Relaxed structures: Ag12InSn3

One point defect at a time was put into Ag12InSn3: Ag vacancy (site 2 of 5); Ag vacancy (site 3 of 5); Sn vacancy (site 1 of 2). The perfect cell has 32 atoms. Its lattice was held, and the atoms relaxed.

A neutral Ag vacancy (site 2 of 5) in Ag12InSn3 (P4/mmm), 32-atom cell, relaxed in r2SCAN:
{"group": "I4/mmm", "cell": {"a": 5.915, "c": 34.243}, "sites": [["Ag", "2b", 0, 0, 0.5], ["Ag", "4e", 0, 0, 0.124], ["Ag", "4e", 0, 0, 0.2501], ["Ag", "4e", 0, 0, 0.3748], ["Ag", "16m", 0.2485, 0.2485, 0.0616], ["Ag", "16m", 0.2496, 0.2496, 0.1878], ["In", "4d", 0, 0.5, 0.25], ["Sn", "4c", 0, 0.5, 0], ["Sn", "8g", 0, 0.5, 0.1245]]}

A neutral Ag vacancy (site 2 of 5) in Ag12InSn3 (P4/mmm), 32-atom cell, relaxed in PBEsol:
{"group": "I4/mmm", "cell": {"a": 5.848, "c": 33.809}, "sites": [["Ag", "2b", 0, 0, 0.5], ["Ag", "4e", 0, 0, 0.1241], ["Ag", "4e", 0, 0, 0.2501], ["Ag", "4e", 0, 0, 0.3748], ["Ag", "16m", 0.2487, 0.2487, 0.0617], ["Ag", "16m", 0.2496, 0.2496, 0.1878], ["In", "4d", 0, 0.5, 0.25], ["Sn", "4c", 0, 0.5, 0], ["Sn", "8g", 0, 0.5, 0.1245]]}

A neutral Ag vacancy (site 3 of 5) in Ag12InSn3 (P4/mmm), 32-atom cell, relaxed in r2SCAN:
{"group": "I4mm", "cell": {"a": 5.915, "c": 34.243}, "sites": [["Ag", "2a", 0, 0, 0.0014], ["Ag", "2a", 0, 0, 0.2485], ["Ag", "2a", 0, 0, 0.3756], ["Ag", "2a", 0, 0, 0.5001], ["Ag", "2a", 0, 0, 0.6245], ["Ag", "2a", 0, 0, 0.7499], ["Ag", "2a", 0, 0, 0.8757], ["Ag", "8c", 0.2483, 0.2483, 0.1856], ["Ag", "8c", 0.2486, 0.2486, 0.0631], ["Ag", "8c", 0.2496, 0.2496, 0.3126], ["Ag", "8c", 0.2497, 0.2497, 0.9386], ["In", "4b", 0, 0.5, 0.001], ["Sn", "4b", 0, 0.5, 0.1247], ["Sn", "4b", 0, 0.5, 0.2488], ["Sn", "4b", 0, 0.5, 0.3755]]}

A neutral Ag vacancy (site 3 of 5) in Ag12InSn3 (P4/mmm), 32-atom cell, relaxed in PBEsol:
{"group": "I4mm", "cell": {"a": 5.848, "c": 33.809}, "sites": [["Ag", "2a", 0, 0, 0.0013], ["Ag", "2a", 0, 0, 0.2485], ["Ag", "2a", 0, 0, 0.3757], ["Ag", "2a", 0, 0, 0.5001], ["Ag", "2a", 0, 0, 0.6245], ["Ag", "2a", 0, 0, 0.7499], ["Ag", "2a", 0, 0, 0.8757], ["Ag", "8c", 0.2486, 0.2486, 0.1858], ["Ag", "8c", 0.2488, 0.2488, 0.063], ["Ag", "8c", 0.2496, 0.2496, 0.3126], ["Ag", "8c", 0.2497, 0.2497, 0.9385], ["In", "4b", 0, 0.5, 0.0009], ["Sn", "4b", 0, 0.5, 0.1246], ["Sn", "4b", 0, 0.5, 0.2489], ["Sn", "4b", 0, 0.5, 0.3755]]}

A neutral Sn vacancy (site 1 of 2) in Ag12InSn3 (P4/mmm), 32-atom cell, relaxed in r2SCAN:
{"group": "I4/mmm", "cell": {"a": 5.915, "c": 34.243}, "sites": [["Ag", "4c", 0, 0.5, 0], ["Ag", "4d", 0, 0.5, 0.25], ["Ag", "8g", 0, 0.5, 0.1242], ["Ag", "16m", 0.247, 0.247, 0.4394], ["Ag", "16m", 0.2488, 0.2488, 0.3125], ["In", "4e", 0, 0, 0.2494], ["Sn", "2a", 0, 0, 0], ["Sn", "4e", 0, 0, 0.1256], ["Sn", "4e", 0, 0, 0.3775]]}

A neutral Sn vacancy (site 1 of 2) in Ag12InSn3 (P4/mmm), 32-atom cell, relaxed in PBEsol:
{"group": "I4/mmm", "cell": {"a": 5.848, "c": 33.809}, "sites": [["Ag", "4c", 0, 0.5, 0], ["Ag", "4d", 0, 0.5, 0.25], ["Ag", "8g", 0, 0.5, 0.1241], ["Ag", "16m", 0.2466, 0.2466, 0.4394], ["Ag", "16m", 0.2491, 0.2491, 0.3127], ["In", "4e", 0, 0, 0.2495], ["Sn", "2a", 0, 0, 0], ["Sn", "4e", 0, 0, 0.1247], ["Sn", "4e", 0, 0, 0.377]]}
